Relaxed structures: Ba2Lu2S5

In Ba2Lu2S5, every Lu atom was replaced by Sc, Y or La. Each began in the structure of Ba2Lu2S5, and the atoms and the lattice relaxed within its symmetry.

Ba2Lu2S5 (Ima2), relaxed in PBEsol (VASP):
{"group": "Ima2", "cell": {"a": 19.378, "b": 7.479, "c": 7.045}, "sites": [["Ba", "8c", 0.1021, 0.5311, 0.5042], ["Lu", "4a", 0, 0, 0.5131], ["Lu", "4b", 0.25, 0.0789, 0.4575], ["S", "4b", 0.25, 0.1076, 0.0961], ["S", "8c", 0.0142, 0.2447, 0.2585], ["S", "8c", 0.1375, 0.5652, 0.0393]]}

Ba2Sc2S5 (Ima2), held on the lattice of Ba2Lu2S5, relaxed in PBEsol (VASP):
{"group": "Ima2", "cell": {"a": 19.378, "b": 7.479, "c": 7.045}, "sites": [["Ba", "8c", 0.1032, 0.5292, 0.5128], ["S", "4b", 0.25, 0.1249, 0.1105], ["S", "8c", 0.0103, 0.2484, 0.262], ["S", "8c", 0.1373, 0.553, 0.0198], ["Sc", "4a", 0, 0, 0.5132], ["Sc", "4b", 0.25, 0.0797, 0.458]]}
